Relaxed structures from a DFT study of Si on Se's site in GeSe2 (I-42d)

They can include metastable forms and reference structures, such as a clean host or a free molecule. Learned potentials proposed many of the starting structures, and made any amorphous part.

A periodic cell (Ge16Se31Si, charge -1, net moment 1 μB), relaxed in DD-RSH-CAM:
48
Lattice="-11.5864 0 0 0 -11.5864 0 -5.7932 -5.7932 9.6418" pbc="T T T"
Ge -5.746 -5.773 0.031
Ge -0.166 -6.022 0.224
Si -9.949 -9.489 0.857
Se -10.211 -4.446 1.137
Se -1.257 -1.273 1.079
Se -4.391 -10.14 1.183
Se -7.207 -7.232 1.2
Se -7.192 -1.458 1.196
Se -4.308 -4.37 1.274
Se -1.67 -7.075 1.647
Ge -11.549 -2.838 2.263
Ge -11.652 -8.665 2.389
Ge -5.846 -8.744 2.409
Ge -5.738 -2.873 2.41
Se -10.095 -13.06 3.522
Se -13.021 -4.192 3.516
Se -4.335 -13.002 3.621
Se -13.019 -10.176 3.626
Se -7.335 -10.145 3.578
Se -7.205 -4.3 3.585
Se -4.41 -7.373 3.684
Se -10.255 -7.262 3.773
Ge -14.416 -14.391 4.806
Ge -14.485 -8.802 4.843
Ge -8.735 -8.691 4.816
Ge -8.688 -2.902 4.771
Se -13.053 -7.266 5.935
Se -10.126 -4.359 5.938
Se -4.246 -4.321 5.935
Se -7.285 -13.041 5.983
Se -10.114 -10.171 6.048
Se -7.284 -7.304 6.05
Se -13.014 -13.013 6.067
Se -4.269 -10.189 6.139
Ge -14.467 -5.833 7.142
Ge -8.69 -11.619 7.236
Ge -8.71 -5.8 7.185
Ge -14.487 -11.703 7.444
Se -13.007 -15.996 8.345
Se -7.315 -15.908 8.324
Se -15.99 -7.141 8.328
Se -7.101 -10.337 8.418
Se -12.927 -10.155 8.428
Se -10.167 -7.222 8.389
Se -10.091 -13.024 8.501
Se -16.271 -13.567 8.843
Ge -17.209 -17.074 9.557
Ge -11.586 -5.803 9.609

A periodic cell (Ge16Se31Si, charge -2), relaxed in DD-RSH-CAM:
48
Lattice="-11.5864 0 0 0 -11.5864 0 -5.7932 -5.7932 9.6418" pbc="T T T"
Ge -11.555 -11.4 0.013
Ge -11.625 -6.25 0.221
Se -1.397 -1.481 1.016
Se -4.374 -10.096 1.133
Si -10.054 -9.81 1.102
Se -7.166 -7.166 1.118
Se -10.209 -4.519 1.11
Se -4.277 -4.32 1.212
Se -7.18 -1.409 1.16
Se -1.614 -7.136 1.683
Ge -11.606 -2.949 2.237
Ge -5.713 -2.837 2.35
Ge -5.788 -8.64 2.351
Ge -11.667 -8.746 2.517
Se -10.146 -13.093 3.422
Se -7.239 -10.068 3.539
Se -7.216 -4.288 3.468
Se -4.345 -12.989 3.614
Se -4.352 -7.268 3.595
Se -13.05 -4.212 3.594
Se -13.046 -10.172 3.791
Se -10.229 -7.277 3.792
Ge -8.691 -2.897 4.671
Ge -8.659 -8.672 4.811
Ge -14.429 -14.338 4.868
Ge -2.964 -8.724 4.877
Se -7.27 -13.056 5.88
Se -10.11 -4.341 5.876
Se -4.296 -4.313 5.903
Se -10.012 -10.166 6.047
Se -13.102 -7.201 5.97
Se -4.377 -10.026 6.13
Se -7.243 -7.274 6.069
Se -13.185 -12.894 6.16
Ge -8.629 -11.671 7.217
Ge -14.517 -5.762 7.174
Ge -8.697 -5.758 7.154
Ge -14.717 -11.544 7.645
Se -12.805 -10.069 8.248
Se -13.035 -15.905 8.344
Se -7.299 -15.908 8.334
Se -10.2 -7.163 8.323
Se -6.967 -10.518 8.419
Se -16 -7.118 8.362
Se -10.078 -13.022 8.476
Se -16.032 -13.858 9.152
Ge -11.604 -17.322 9.567
Ge -11.524 -11.48 9.567

A periodic cell (Ge16Se31Si, charge -3, net moment 1 μB), relaxed in DD-RSH-CAM:
48
Lattice="-11.5864 0 0 0 -11.5864 0 -5.7932 -5.7932 9.6418" pbc="T T T"
Ge -11.567 -11.357 0.011
Ge -11.665 -6.217 0.208
Se -1.394 -1.448 1.02
Se -4.426 -10.053 1.115
Si -10.052 -9.762 1.081
Se -7.134 -7.157 1.101
Se -10.241 -4.492 1.084
Se -4.071 -4.582 1.262
Se -7.399 -1.106 1.25
Se -1.635 -7.102 1.696
Ge -5.728 -2.833 2.105
Ge -11.617 -2.925 2.246
Ge -5.803 -8.619 2.378
Ge -11.673 -8.713 2.512
Se -10.149 -13.097 3.444
Se -7.237 -4.285 3.411
Se -4.397 -12.963 3.558
Se -7.26 -10.028 3.592
Se -4.368 -7.255 3.649
Se -13.068 -4.155 3.618
Se -13.052 -10.149 3.783
Se -10.248 -7.238 3.795
Ge -8.675 -2.947 4.64
Ge -2.899 -14.235 4.826
Ge -8.686 -8.629 4.838
Ge -2.962 -8.707 4.902
Se -7.272 -13.048 5.817
Se -4.312 -4.272 5.843
Se -10.139 -4.313 5.92
Se -10.028 -10.161 6.032
Se -13.116 -7.158 5.977
Se -7.304 -7.245 6.147
Se -13.192 -12.868 6.174
Se -4.337 -10.009 6.198
Ge -14.542 -5.69 7.148
Ge -8.644 -11.703 7.168
Ge -8.776 -5.74 7.227
Ge -14.639 -11.497 7.718
Se -13.052 -15.806 8.254
Se -10.132 -13.089 8.325
Se -16.045 -7.055 8.312
Se -7.352 -15.877 8.374
Se -6.992 -10.526 8.369
Se -12.723 -10.033 8.359
Se -10.291 -7.126 8.409
Se -16.079 -13.823 9.122
Ge -11.745 -17.245 9.595
Ge -11.399 -11.513 9.585

A periodic cell (Ge16Se31Si, charge -4), relaxed in DD-RSH-CAM:
48
Lattice="-11.5864 0 0 0 -11.5864 0 -5.7932 -5.7932 9.6418" pbc="T T T"
Ge -11.625 -6.142 0.172
Ge -11.473 -11.342 0.302
Ge -5.779 -5.588 0.353
Si -9.605 -9.391 0.906
Se -1.443 -1.629 0.935
Se -4.005 -3.914 1.034
Se -4.517 -10.066 1.088
Se -7.784 -7.619 1.082
Se -10.189 -4.498 1.141
Se -7.126 -1.374 1.191
Se -1.49 -7.1 1.71
Ge -6.13 -8.769 2.274
Ge -11.646 -2.956 2.257
Ge -5.516 -2.741 2.308
Ge -11.43 -8.659 2.446
Se -7.081 -4.279 3.296
Se -10.09 -13.123 3.375
Se -4.55 -7.347 3.362
Se -12.991 -10.113 3.544
Se -7.361 -10.235 3.662
Se -12.987 -4.202 3.738
Se -4.344 -12.899 3.766
Se -10.247 -7.287 4.034
Ge -3.02 -8.73 4.639
Ge -8.578 -2.936 4.575
Ge -14.399 -14.287 4.938
Ge -8.661 -8.737 4.935
Se -13.219 -7.161 5.744
Se -9.992 -4.359 5.806
Se -7.264 -13.098 5.875
Se -4.319 -4.264 5.923
Se -4.303 -10.036 6.02
Se -7.188 -7.338 6.14
Se -10.046 -10.188 6.163
Se -13.148 -12.876 6.258
Ge -14.585 -5.819 7.123
Ge -8.635 -5.767 7.178
Ge -8.691 -11.767 7.285
Ge -14.589 -11.37 7.718
Se -12.982 -15.985 8.149
Se -10.237 -7.188 8.193
Se -6.968 -10.504 8.315
Se -12.663 -9.999 8.3
Se -7.285 -15.966 8.441
Se -15.986 -7.08 8.465
Se -10.066 -12.946 8.689
Se -16.318 -13.825 8.846
Ge -11.609 -5.777 9.477

A periodic cell (Ge16Se31Si, charge -1, atomic moments summing to 0.7 μB), relaxed in r2SCAN+rVV10:
48
Lattice="-11.5864 0 0 0 -11.5864 0 -5.7932 -5.7932 9.6418" pbc="T T T"
Ge -5.739 -5.776 0.021
Ge -0.167 -6.011 0.209
Si -9.938 -9.496 0.852
Se -10.191 -4.441 1.135
Se -1.283 -1.28 1.087
Se -4.39 -10.136 1.176
Se -7.224 -7.232 1.192
Se -7.199 -1.456 1.196
Se -4.299 -4.361 1.274
Se -1.669 -7.084 1.636
Ge -11.554 -2.842 2.272
Ge -11.643 -8.679 2.387
Ge -5.851 -8.739 2.417
Ge -5.741 -2.872 2.426
Se -10.103 -13.031 3.525
Se -13.023 -4.225 3.518
Se -4.335 -12.968 3.619
Se -13.016 -10.205 3.622
Se -7.324 -10.172 3.592
Se -7.212 -4.337 3.58
Se -4.407 -7.365 3.7
Se -10.251 -7.239 3.764
Ge -14.41 -14.381 4.793
Ge -8.729 -8.685 4.809
Ge -8.689 -2.904 4.759
Ge -14.483 -8.821 4.855
Se -13.043 -7.255 5.924
Se -10.148 -4.348 5.941
Se -4.243 -4.314 5.94
Se -7.28 -13.03 5.974
Se -12.994 -13.015 6.071
Se -10.109 -10.173 6.051
Se -4.314 -10.188 6.147
Se -7.267 -7.305 6.06
Ge -14.456 -5.829 7.159
Ge -8.716 -5.799 7.189
Ge -8.688 -11.622 7.26
Ge -14.489 -11.699 7.445
Se -13.008 -15.943 8.348
Se -7.312 -15.9 8.329
Se -15.99 -7.163 8.328
Se -7.096 -10.29 8.412
Se -12.921 -10.135 8.424
Se -10.171 -7.252 8.385
Se -10.101 -13.068 8.493
Se -16.277 -13.59 8.828
Ge -17.204 -17.085 9.57
Ge -11.593 -5.802 9.591

A periodic cell (Ge16Se31Si, charge +1, atomic moments summing to 0.5 μB), relaxed in r2SCAN+rVV10:
48
Lattice="-11.5864 0 0 0 -11.5864 0 -5.7932 -5.7932 9.6418" pbc="T T T"
Ge -5.928 -11.547 0.211
Se -1.227 -7.391 1.127
Si -9.674 -10.581 1.24
Se -4.393 -10.108 1.241
Se -7.191 -7.168 1.238
Se -10.094 -4.352 1.224
Se -4.281 -4.351 1.218
Se -7.251 -1.569 1.316
Se -1.393 -1.425 1.253
Ge -11.195 -8.735 2.249
Ge -11.581 -2.94 2.414
Ge -5.773 -8.614 2.456
Ge -5.729 -2.978 2.481
Se -12.785 -10.085 3.483
Se -7.357 -10.058 3.526
Se -10.181 -13.037 3.64
Se -12.972 -4.411 3.637
Se -4.276 -13.108 3.655
Se -10.116 -7.175 3.661
Se -4.274 -7.248 3.664
Se -7.25 -4.36 3.666
Ge -14.261 -8.666 4.734
Ge -8.66 -14.439 4.84
Ge -8.728 -8.628 4.888
Ge -14.427 -2.983 4.859
Se -4.102 -10.229 5.828
Se -7.202 -12.998 6.019
Se -10.132 -10.143 6.043
Se -4.387 -4.38 6.021
Se -10.102 -4.347 6.035
Se -12.935 -13.231 6.124
Se -12.963 -7.132 6.067
Se -7.28 -7.297 6.179
Ge -14.352 -11.651 7.183
Ge -8.646 -11.561 7.233
Ge -14.67 -5.944 7.226
Ge -8.689 -5.753 7.32
Se -16.077 -7.525 8.206
Se -15.93 -12.993 8.344
Se -12.984 -10.161 8.411
Se -7.204 -10.125 8.448
Se -10.367 -7.075 8.427
Se -10.063 -13.018 8.458
Se -7.144 -16.023 8.552
Se -13.752 -16.005 9.032
Ge -17.325 -11.563 9.618
Ge -11.52 -11.563 9.635
Ge -17.208 -5.98 9.615

A periodic cell (Ge16Se31Si, charge -1, atomic moments summing to 0.7 μB), relaxed in r2SCAN+rVV10:
48
Lattice="-11.5864 0 0 0 -11.5864 0 -5.7932 -5.7932 9.6418" pbc="T T T"
Ge -5.845 -11.534 0.002
Ge -5.732 -5.811 0.009
Ge -0.05 -0.023 0.025
Ge -11.576 -5.84 0.131
Se -1.684 -1.592 0.785
Se -4.374 -10.132 1.223
Se -7.197 -7.236 1.218
Se -4.276 -4.336 1.159
Se -7.218 -1.469 1.211
Se -1.306 -7.406 1.312
Se -10.208 -4.243 1.254
Si -9.927 -10.793 1.563
Ge -11.765 -2.68 2.197
Ge -5.728 -2.912 2.384
Ge -11.423 -8.98 2.455
Ge -5.788 -8.682 2.455
Se -10.487 -12.493 3.239
Se -4.298 -13.012 3.571
Se -7.14 -4.326 3.611
Se -12.94 -4.186 3.607
Se -13.11 -10.161 3.719
Se -7.198 -10.1 3.721
Se -10.186 -7.316 3.679
Se -4.362 -7.241 3.653
Ge -8.689 -14.347 4.613
Ge -2.899 -14.447 4.821
Ge -14.507 -8.684 4.869
Ge -8.685 -8.653 4.887
Se -10.068 -4.284 5.923
Se -7.191 -13.053 6.005
Se -13.062 -7.188 6.012
Se -4.333 -4.306 6.016
Se -13.049 -13.051 6.091
Se -10.076 -10.172 6.087
Se -4.345 -10.15 6.111
Se -7.256 -7.262 6.133
Ge -8.624 -11.664 7.233
Ge -14.524 -5.792 7.245
Ge -8.695 -5.696 7.203
Ge -14.467 -11.582 7.293
Se -16.041 -7.247 8.282
Se -7.23 -15.897 8.425
Se -10.109 -13.074 8.446
Se -10.231 -7.139 8.354
Se -13.122 -15.902 8.476
Se -12.996 -10.155 8.483
Se -7.214 -10.247 8.495
Se -15.881 -13.018 8.551
